Relaxed structures: SnSe

In SnSe, one Se atom in 16 was replaced by N, Si or I. All runs used one cell of 32 atoms, in which the atoms and the lattice relaxed.

SnSe (Fm-3m), relaxed in SOGGA (VASP):
{"group": "Fm-3m", "cell": {"a": 5.916}, "sites": [["Se", "4b", 0, 0, 0.5], ["Sn", "4a", 0, 0, 0]]}

SnSe (Fm-3m), relaxed in WC (SIESTA):
{"group": "Fm-3m", "cell": {"a": 6.009}, "sites": [["Se", "4b", 0, 0, 0.5], ["Sn", "4a", 0, 0, 0]]}

N substituting for Se in SnSe (Fm-3m), 1 in 16, relaxed in r2SCAN (VASP) (doubtful: the cells may differ in a second way, such as a distortion that only some of them made, so their differences needn't come from the stated change):
{"group": "R3m", "cell": {"a": 16.711, "c": 10.95}, "sites": [["N", "3a", 0, 0, 0.0894], ["Se", "9b", 0.0841, 0.1682, 0.6424], ["Se", "9b", 0.1724, 0.3447, 0.3523], ["Se", "9b", 0.1753, 0.0876, 0.3295], ["Se", "18c", 0.0893, 0.4214, 0.6524], ["Sn", "3a", 0, 0, 0.5045], ["Sn", "9b", 0.0024, 0.5012, 0.5166], ["Sn", "9b", 0.0689, 0.1377, 0.1554], ["Sn", "9b", 0.1675, 0.0837, 0.8317], ["Sn", "18c", 0.0071, 0.2558, 0.498]]}

N substituting for Se in SnSe (Fm-3m), 1 in 16, relaxed in PBEsol (VASP):
{"group": "R3m", "cell": {"a": 16.608, "c": 10.443}, "sites": [["N", "3a", 0, 0, 0.0654], ["Se", "9b", 0.0845, 0.169, 0.6614], ["Se", "9b", 0.1691, 0.0845, 0.3374], ["Se", "9b", 0.1713, 0.3426, 0.3451], ["Se", "18c", 0.0859, 0.4181, 0.6654], ["Sn", "3a", 0, 0, 0.4974], ["Sn", "9b", 0.0691, 0.1382, 0.1464], ["Sn", "9b", 0.1642, 0.0821, 0.8281], ["Sn", "9b", 0.1667, 0.3335, 0.8332], ["Sn", "18c", 0.0033, 0.2542, 0.495]]}

N substituting for Se in SnSe (Fm-3m), 1 in 16, relaxed in SOGGA (VASP):
{"group": "R3m", "cell": {"a": 16.475, "c": 10.396}, "sites": [["N", "3a", 0, 0, 0.0633], ["Se", "9b", 0.0847, 0.1695, 0.6601], ["Se", "9b", 0.1692, 0.0846, 0.3373], ["Se", "9b", 0.1718, 0.3435, 0.345], ["Se", "18c", 0.0864, 0.4186, 0.6652], ["Sn", "3a", 0, 0, 0.4968], ["Sn", "9b", 0.0694, 0.1388, 0.1469], ["Sn", "9b", 0.1618, 0.0809, 0.83], ["Sn", "9b", 0.1668, 0.3336, 0.8324], ["Sn", "18c", 0.0031, 0.2543, 0.4956]]}

N substituting for Se in SnSe (Fm-3m), 1 in 16, relaxed in WC (SIESTA):
{"group": "R3m", "cell": {"a": 16.791, "c": 10.467}, "sites": [["N", "3a", 0, 0, 0.0531], ["Se", "9b", 0.0843, 0.1686, 0.6634], ["Se", "9b", 0.1683, 0.0841, 0.337], ["Se", "9b", 0.1712, 0.3425, 0.3444], ["Se", "18c", 0.0853, 0.4173, 0.6663], ["Sn", "3a", 0, 0, 0.4989], ["Sn", "9b", 0.0694, 0.1387, 0.1433], ["Sn", "9b", 0.1628, 0.0814, 0.8307], ["Sn", "9b", 0.1667, 0.3335, 0.8351], ["Sn", "18c", 0.0027, 0.2532, 0.4947]]}

Si substituting for Se in SnSe (Fm-3m), 1 in 16, relaxed in r2SCAN (VASP):
{"group": "Im-3m", "cell": {"a": 11.958}, "sites": [["Se", "6b", 0, 0, 0.5], ["Se", "24h", 0, 0.2497, 0.2497], ["Si", "2a", 0, 0, 0], ["Sn", "8c", 0.25, 0.25, 0.25], ["Sn", "12d", 0, 0.25, 0.5], ["Sn", "12e", 0, 0, 0.2366]]}

Si substituting for Se in SnSe (Fm-3m), 1 in 16, relaxed in PBEsol (VASP):
{"group": "Im-3m", "cell": {"a": 11.83}, "sites": [["Se", "6b", 0, 0, 0.5], ["Se", "24h", 0, 0.2498, 0.2498], ["Si", "2a", 0, 0, 0], ["Sn", "8c", 0.25, 0.25, 0.25], ["Sn", "12d", 0, 0.25, 0.5], ["Sn", "12e", 0, 0, 0.2376]]}

Si substituting for Se in SnSe (Fm-3m), 1 in 16, relaxed in SOGGA (VASP):
{"group": "Im-3m", "cell": {"a": 11.756}, "sites": [["Se", "6b", 0, 0, 0.5], ["Se", "24h", 0, 0.2498, 0.2498], ["Si", "2a", 0, 0, 0], ["Sn", "8c", 0.25, 0.25, 0.25], ["Sn", "12d", 0, 0.25, 0.5], ["Sn", "12e", 0, 0, 0.2377]]}

Si substituting for Se in SnSe (Fm-3m), 1 in 16, relaxed in WC (SIESTA):
{"group": "Im-3m", "cell": {"a": 11.94}, "sites": [["Se", "6b", 0, 0, 0.5], ["Se", "24h", 0, 0.2499, 0.2499], ["Si", "2a", 0, 0, 0], ["Sn", "8c", 0.25, 0.25, 0.25], ["Sn", "12d", 0, 0.25, 0.5], ["Sn", "12e", 0, 0, 0.2379]]}

I substituting for Se in SnSe (Fm-3m), 1 in 16, relaxed in r2SCAN (VASP) (doubtful: the cells may differ in a second way, such as a distortion that only some of them made, so their differences needn't come from the stated change):
32
Lattice="6.3026 6.3022 -6.0959 6.3022 6.3026 6.0959 5.9565 -5.9565 6.0949" pbc="T T T"
Sn 9.233 6.203 -2.955
Sn 3.011 3.011 -0.192
Se 3.156 0.181 -0.089
Se 9.287 0.378 -0.084
Se 9.458 6.484 -0.067
Sn 9.173 3.221 -0.003
Sn 12.331 6.378 -0.003
Sn 12.497 12.494 -0.016
Se 6.33 3.335 0.078
Sn 12.156 3.28 2.949
Se 2.997 -2.952 3.047
Se 9.123 -2.786 3.045
Se 6.283 0.297 3.044
Se 12.379 0.469 3.045
Sn 6.415 3.119 2.954
Se 9.303 3.347 3.043
Se 12.552 6.633 3.046
Sn 12.434 9.445 2.963
Sn 9.095 0.179 3.127
Sn 9.258 6.31 3.12
Sn 15.374 6.765 3.136
Se 9.284 0.362 6.016
Sn 12.145 0.242 6.106
Sn 9.158 3.206 6.093
Sn 12.328 6.375 6.093
Se 6.134 -2.797 6.157
Se 6.314 3.332 6.17
Se 12.436 3.506 6.179
Sn 15.266 3.361 6.282
I 9.15 -2.759 9.14
Se 12.379 0.47 9.14
Sn 12.262 3.305 9.066

I substituting for Se in SnSe (Fm-3m), 1 in 16, relaxed in SOGGA (VASP):
32
Lattice="5.9241 5.868 -5.9532 5.868 5.9241 5.9532 5.9831 -5.9831 5.8978" pbc="T T T"
Se 8.908 2.888 -3.007
Sn 8.86 5.7 -2.991
Se 8.921 -0.07 -0.05
Se 2.967 -0.011 -0.016
Se 5.937 2.914 -0.01
Sn 8.879 2.872 -0.03
Sn 11.843 5.836 -0.03
Se 8.86 5.885 -0.019
Sn 8.893 -0.074 2.937
Se 11.905 -0.085 2.919
Se 5.95 -0.026 2.947
Se 8.895 2.901 2.947
Sn 11.707 2.852 2.93
Se 11.849 5.867 2.946
Sn 14.782 5.999 2.937
Sn 6.082 2.907 2.956
Sn 8.832 5.879 2.963
Sn 11.801 8.81 2.956
Sn 8.903 -3.059 5.731
Se 5.968 -3.015 5.913
Sn 11.87 -0.094 5.897
Se 8.891 -0.044 5.907
Se 5.908 2.939 5.939
Sn 8.849 2.898 5.923
Se 11.864 2.884 5.91
Sn 17.764 5.804 5.894
Sn 11.813 5.862 5.923
Sn 14.8 2.837 6.06
I 8.926 -3.008 8.872
Se 11.876 -0.058 8.872
Sn 11.83 2.881 8.884
Se 14.806 2.872 8.872
